Crystal record: Cs4BiTaH12 (P-3m1)

This crystal was derived from Cs4BiTaF12 (P-3m1; itself made from Cs2ZrF6 by substitution) by replacing F by H.

Method
PBE: plane-wave DFT (Quantum ESPRESSO), gave the structure
PET-MAD-S 1.6+D3(BJ): machine-learned potential, relaxed for itself
PBEsol: plane-wave DFT (VASP), relaxed for itself

Computing times, on virtual CPUs of a shared server
Method | k-points | One run
PBE (Quantum ESPRESSO) | 4×4×2 | 2.2 min on 4 CPUs
PBEsol (VASP) | 4×4×2 | not given
mBJ (VASP) | 4×4×2 | not given
PET-MAD-S 1.6+D3(BJ) | n/a | under 1 s on 1 CPU
One run is the wall time to compute the 18-atom cell from scratch, at fixed geometry with those k-points, plus any analysis of its bands, orbitals and charges, which differs between methods.

A machine-learned potential finds that this structure, once disturbed, distorts and gains at least 227 meV per atom.

Structure
The crystal is trigonal, P-3m1 (No. 164), with a = 6.418 Å, c = 10.191 Å. Its sites are H 6i (0.3056, 0.1528, 0.3880), 6i (0.1437, 0.2874, 0.0996); Cs 2d (2/3, 1/3, 0.1369), 2d (1/3, 2/3, 0.3514); Ta 1a (0, 0, 0); Bi 1b (0, 0, 1/2). Ta has 6 H at 1.89 Å; Bi has 6 H at 2.05 Å.

Properties
Property | Method and value
Formation energy (eV/atom) | PBE gives 0.159, PET-MAD-S 1.6+D3(BJ) gives 0.094, PBEsol gives 0.126
Volume per atom (Å³) | PBE gives 20.20, PET-MAD-S 1.6+D3(BJ) gives 18.39, PBEsol gives 18.15
Bulk modulus (GPa) | PET-MAD-S 1.6+D3(BJ) gives 15

It has no band gap in PBE.

Stability
At 0 K, PET-MAD-S 1.6+D3(BJ) finds it unstable, with imaginary vibration at the zone centre (down to 146i cm⁻¹). In PBE it is unstable against its elements.